Relaxed structures: SrMg6In6

One point defect at a time was put into SrMg6In6: Mg vacancy (site 2 of 3); Mg vacancy (site 3 of 3). The perfect cell has 26 atoms. Its lattice was held, and the atoms relaxed.

SrMg6In6 (C2/m), relaxed in r2SCAN:
{"group": "C2/m", "cell": {"a": 12.169, "b": 9.849, "c": 6.163, "beta": 120.27}, "sites": [["In", "4g", 0, 0.3501, 0], ["In", "4i", 0.1533, 0.5, 0.6561], ["In", "4i", 0.1809, 0, 0.6827], ["Mg", "4e", 0.25, 0.25, 0], ["Mg", "4f", 0.25, 0.25, 0.5], ["Mg", "4h", 0, 0.2388, 0.5], ["Sr", "2a", 0, 0, 0]]}

SrMg6In6 (C2/m), relaxed in PBEsol:
{"group": "C2/m", "cell": {"a": 12.069, "b": 9.831, "c": 6.109, "beta": 120.3}, "sites": [["In", "4g", 0, 0.3499, 0], ["In", "4i", 0.1525, 0.5, 0.6548], ["In", "4i", 0.1829, 0, 0.6847], ["Mg", "4e", 0.25, 0.25, 0], ["Mg", "4f", 0.25, 0.25, 0.5], ["Mg", "4h", 0, 0.2367, 0.5], ["Sr", "2a", 0, 0, 0]]}

SrMg6In6 (C2/m), relaxed in r2SCAN+rVV10:
{"group": "C2/m", "cell": {"a": 12.104, "b": 9.822, "c": 6.131, "beta": 120.3}, "sites": [["In", "4g", 0, 0.3502, 0], ["In", "4i", 0.1532, 0.5, 0.6559], ["In", "4i", 0.1817, 0, 0.6833], ["Mg", "4e", 0.25, 0.25, 0], ["Mg", "4f", 0.25, 0.25, 0.5], ["Mg", "4h", 0, 0.2383, 0.5], ["Sr", "2a", 0, 0, 0]]}

A neutral Mg vacancy (site 2 of 3) in SrMg6In6 (C2/m), 26-atom cell, relaxed in r2SCAN:
25
Lattice="-3.0886 -4.9247 5.259 -3.0886 4.9247 5.259 -9.2375 4.9247 -5.2421" pbc="T T T"
Mg -10.756 2.476 -2.603
Mg -7.7 2.462 -2.617
In -9.02 4.976 -1.602
Sr -6.17 0.012 0.042
Mg -3.077 2.328 0.01
In -6.194 3.428 0.038
In -12.309 3.474 0
In -12.295 6.421 -0.012
Mg -9.335 2.337 0.066
In -9.469 4.873 1.627
In -9.303 0.043 1.991
In -3.073 -0.001 1.975
Mg -4.626 -2.462 2.634
Mg -13.732 2.416 2.6
Mg -4.626 2.462 2.634
Mg -7.733 7.373 2.628
Mg -7.845 2.509 2.684
In -12.275 4.882 3.293
In -6.179 4.926 3.293
In -6.204 0.004 3.653
Mg -12.242 2.588 5.218
In -9.268 1.45 5.284
Mg -6.175 2.596 5.258
In -6.136 -0.004 6.873
Sr -6.17 -0.012 10.484

A neutral Mg vacancy (site 2 of 3) in SrMg6In6 (C2/m), 26-atom cell, relaxed in PBEsol:
25
Lattice="-3.0593 -4.9157 5.2128 -3.0593 4.9157 5.2128 -9.1589 4.9157 -5.2013" pbc="T T T"
Mg -10.662 2.466 -2.588
Mg -7.634 2.458 -2.598
In -8.973 4.958 -1.582
Sr -6.118 0.018 0.046
Mg -3.052 2.307 0.007
In -6.147 3.424 0.042
In -12.196 3.461 0.004
In -12.181 6.408 -0.024
Mg -9.269 2.304 0.069
In -9.354 4.873 1.599
In -9.238 0.05 2.008
In -3.045 -0.001 1.963
Mg -4.584 -2.458 2.609
Mg -13.597 2.403 2.562
Mg -4.584 2.458 2.609
Mg -7.666 7.365 2.605
Mg -7.789 2.513 2.668
In -12.149 4.866 3.222
In -6.123 4.917 3.255
In -6.151 0.006 3.626
In -9.191 1.454 5.226
Mg -12.118 2.612 5.161
Mg -6.117 2.609 5.212
In -6.077 -0.006 6.805
Sr -6.109 -0.018 10.385

A neutral Mg vacancy (site 2 of 3) in SrMg6In6 (C2/m), 26-atom cell, relaxed in r2SCAN+rVV10:
25
Lattice="-3.0718 -4.9111 5.2291 -3.0718 4.9111 5.2291 -9.1909 4.9111 -5.2144" pbc="T T T"
Mg -10.701 2.465 -2.59
Mg -7.661 2.456 -2.603
In -8.986 4.959 -1.593
Sr -6.139 0.013 0.043
Mg -3.062 2.313 0.009
In -6.162 3.419 0.039
In -12.245 3.463 0
In -12.232 6.403 -0.016
Mg -9.292 2.324 0.068
In -9.408 4.863 1.615
In -9.262 0.046 1.991
In -3.055 -0.001 1.977
Mg -4.602 -2.456 2.618
Mg -13.657 2.409 2.58
Mg -4.602 2.456 2.618
Mg -7.693 7.357 2.613
Mg -7.809 2.502 2.671
In -12.204 4.865 3.26
In -6.149 4.912 3.259
In -6.172 0.005 3.636
Mg -12.174 2.587 5.184
Mg -6.141 2.598 5.228
In -9.221 1.448 5.251
In -6.103 -0.005 6.83
Sr -6.136 -0.013 10.423

A neutral Mg vacancy (site 3 of 3) in SrMg6In6 (C2/m), 26-atom cell, relaxed in r2SCAN:
25
Lattice="-3.0886 -4.9247 5.259 -3.0886 4.9247 5.259 -9.2375 4.9247 -5.2421" pbc="T T T"
Mg -7.788 2.511 -2.651
Mg -4.619 2.462 -2.621
In -9.355 4.896 -1.618
Mg -9.347 2.336 -0.073
Sr -6.163 0 0.008
Sr 0 0 0
Mg -3.087 2.319 0.016
In -6.175 3.453 -0.002
In -12.32 6.398 0.021
In -9.271 4.934 1.615
In -9.261 0.01 1.916
In -3.006 -0.061 2.07
Mg -10.79 2.465 2.639
Mg -7.707 2.462 2.638
Mg -4.625 2.46 2.637
Mg -1.544 2.462 2.629
In -12.408 4.986 3.206
In -6.154 4.915 3.36
In -6.143 -0.009 3.661
In -3.095 -1.473 5.255
In -9.24 1.472 5.278
Mg -12.328 2.606 5.26
Mg -6.067 2.589 5.348
In -6.059 0.029 6.894
Mg -7.627 2.414 7.927

A neutral Mg vacancy (site 3 of 3) in SrMg6In6 (C2/m), 26-atom cell, relaxed in PBEsol:
25
Lattice="-3.0593 -4.9157 5.2128 -3.0593 4.9157 5.2128 -9.1589 4.9157 -5.2013" pbc="T T T"
Mg -7.731 2.508 -2.638
Mg -4.579 2.458 -2.601
In -9.257 4.894 -1.6
Mg -9.284 2.313 -0.083
Sr -6.109 0 0.006
Sr 0 0 0
Mg -3.06 2.285 0.016
In -6.13 3.444 -0.009
In -12.217 6.387 0.028
In -9.181 4.93 1.587
In -9.182 0.014 1.922
In -2.963 -0.068 2.07
Mg -4.582 2.441 2.611
Mg -10.695 2.475 2.614
Mg -7.639 2.458 2.612
Mg -1.53 2.458 2.606
In -12.314 4.984 3.154
In -6.096 4.902 3.303
In -6.097 -0.015 3.638
In -3.06 -1.472 5.197
In -9.147 1.472 5.233
Mg -12.218 2.631 5.208
Mg -5.993 2.603 5.308
In -6.021 0.021 6.825
Mg -7.546 2.408 7.863

A neutral Mg vacancy (site 3 of 3) in SrMg6In6 (C2/m), 26-atom cell, relaxed in r2SCAN+rVV10:
25
Lattice="-3.0718 -4.9111 5.2291 -3.0718 4.9111 5.2291 -9.1909 4.9111 -5.2144" pbc="T T T"
Mg -7.753 2.505 -2.639
Mg -4.595 2.456 -2.607
In -9.309 4.884 -1.608
Mg -9.303 2.323 -0.076
Sr -6.131 0 0.007
Sr 0 0 0
Mg -3.071 2.305 0.016
In -6.147 3.443 -0.003
In -12.261 6.381 0.024
In -9.221 4.921 1.602
In -9.213 0.011 1.915
In -2.987 -0.064 2.068
Mg -10.735 2.46 2.624
Mg -7.667 2.456 2.622
Mg -4.599 2.451 2.62
Mg -1.536 2.456 2.615
In -12.348 4.975 3.176
In -6.121 4.901 3.328
In -6.113 -0.01 3.642
In -3.074 -1.47 5.22
In -9.188 1.468 5.247
Mg -12.264 2.606 5.228
Mg -6.031 2.588 5.32
In -6.026 0.028 6.852
Mg -7.582 2.406 7.882
